VMoGe4 (Cmmm)

This crystal was derived from MoGe2 (I4/mmm) by making a 1 + 1 superlattice of Mo and V (110) planes.

How was it computed?
Our DFT code relaxed the cell in r2SCAN, with our DFT code's soft PAW datasets, plane waves to 500 eV, Gaussian smearing of 0.1 eV. A copy was also relaxed with the hybrid HSE06 (our DFT code) and PBEsol (our DFT code).

Computing times, on virtual CPUs of a shared AMD EPYC server
Method | k-points | One run
r2SCAN (our DFT code) | 9×8×9 | 44 s on 1 CPU
r2SCAN (VASP) | 9×8×9 | not given
PBEsol (our DFT code) | 9×8×9 | 36 s on 1 CPU
r2SCAN+SOC (our DFT code) | 9×8×9 | 78 s on 2 CPUs
HSE06 (our DFT code) | 9×8×9 | 71 s on 8 CPUs
RPA@r2SCAN (VASP) | n/a | not given
One run is the wall time to compute the 6-atom cell from scratch, at fixed geometry with those k-points, plus any analysis of its bands, orbitals and charges, which differs between methods. The RPA's time for a cell covers about twenty starts of its program, on the primitive cell and several k-meshes, which count as one run.

HSE06 tends to make a metal's bands too wide and its moments too large, so a GGA is often nearer to measurement. The density of states is a broadened average over interpolated bands, and can be 20% or more from the value at the Fermi level itself.

Where are the atoms?
The crystal is orthorhombic (Cmmm). Its primitive cell in fractional coordinates:
a, b, c = 4.659, 4.654, 4.709 Å; α, β, γ = 90°, 119.65°, 90°
Ge 0.6629 0 0.3258
Ge 0.1603 0.5 0.3206
Ge 0.3371 0 0.6742
Ge 0.8397 0.5 0.6794
V 0 0 0
Mo 0.5 0.5 0

What does the calculation predict?
Property | r2SCAN | HSE06 | PBEsol
Formation energy (eV/atom) | −0.088 | −0.151 | −0.234
Volume per atom (Å³) | 14.79 | 14.58 | 14.58
Bulk modulus (GPa) | n/a | n/a | 164
Density of states within 0.4 eV of E_F (states/eV per atom) | 0.37 | 0.31 | 0.39
Shear modulus (GPa) | n/a | n/a | 129
Debye temperature from elasticity (K) | n/a | n/a | 529

It has no band gap in r2SCAN, and the states at the Fermi level are mainly V d and Mo d. It has none in HSE06 either.

What is known of its stability?
At 0 K, PBEsol finds no imaginary vibration at the zone centre. The RPA's numerical error is about 5 meV per atom in a crystal with a clear gap and 15 in one without, or at times three times that, so it doesn't resolve smaller differences. In RPA@r2SCAN (VASP), at the r2SCAN geometry, this crystal's formation energy from the elements is −0.129 eV/atom.